Relaxed structures: CsK3Cl4

Biaxial strain was applied to CsK3Cl4 in the (001) plane. Positive strain is tensile. The atoms and the rest of the lattice relaxed, so that the only stress is the imposed one.

CsK3Cl4 (Pm-3m), relaxed in PBE (VASP):
{"group": "Pm-3m", "cell": {"a": 6.615}, "sites": [["Cl", "1b", 0.5, 0.5, 0.5], ["Cl", "3d", 0, 0, 0.5], ["Cs", "1a", 0, 0, 0], ["K", "3c", 0, 0.5, 0.5]]}

CsK3Cl4 (Pm-3m), -1.6% biaxial strain in the (001) plane, relaxed in PBE (VASP):
{"group": "P4/mmm", "cell": {"a": 6.509, "c": 6.653}, "sites": [["Cl", "1b", 0, 0, 0.5], ["Cl", "1d", 0.5, 0.5, 0.5], ["Cl", "2f", 0, 0.5, 0], ["Cs", "1a", 0, 0, 0], ["K", "1c", 0.5, 0.5, 0], ["K", "2e", 0, 0.5, 0.5]]}

CsK3Cl4 (Pm-3m), -0.8% biaxial strain in the (001) plane, relaxed in PBE (VASP):
{"group": "P4/mmm", "cell": {"a": 6.562, "c": 6.634}, "sites": [["Cl", "1b", 0, 0, 0.5], ["Cl", "1d", 0.5, 0.5, 0.5], ["Cl", "2f", 0, 0.5, 0], ["Cs", "1a", 0, 0, 0], ["K", "1c", 0.5, 0.5, 0], ["K", "2e", 0, 0.5, 0.5]]}

CsK3Cl4 (Pm-3m), +0.8% biaxial strain in the (001) plane, relaxed in PBE (VASP):
{"group": "P4/mmm", "cell": {"a": 6.668, "c": 6.597}, "sites": [["Cl", "1b", 0, 0, 0.5], ["Cl", "1d", 0.5, 0.5, 0.5], ["Cl", "2f", 0, 0.5, 0], ["Cs", "1a", 0, 0, 0], ["K", "1c", 0.5, 0.5, 0], ["K", "2e", 0, 0.5, 0.5]]}

CsK3Cl4 (Pm-3m), +1.6% biaxial strain in the (001) plane, relaxed in PBE (VASP):
{"group": "P4/mmm", "cell": {"a": 6.721, "c": 6.579}, "sites": [["Cl", "1b", 0, 0, 0.5], ["Cl", "1d", 0.5, 0.5, 0.5], ["Cl", "2f", 0, 0.5, 0], ["Cs", "1a", 0, 0, 0], ["K", "1c", 0.5, 0.5, 0], ["K", "2e", 0, 0.5, 0.5]]}

CsK3Cl4 (Pm-3m), +1.6% biaxial strain in the (001) plane, other dimensions held, relaxed in PBE (VASP):
{"group": "P4/mmm", "cell": {"a": 6.721, "c": 6.615}, "sites": [["Cl", "1b", 0, 0, 0.5], ["Cl", "1d", 0.5, 0.5, 0.5], ["Cl", "2f", 0, 0.5, 0], ["Cs", "1a", 0, 0, 0], ["K", "1c", 0.5, 0.5, 0], ["K", "2e", 0, 0.5, 0.5]]}
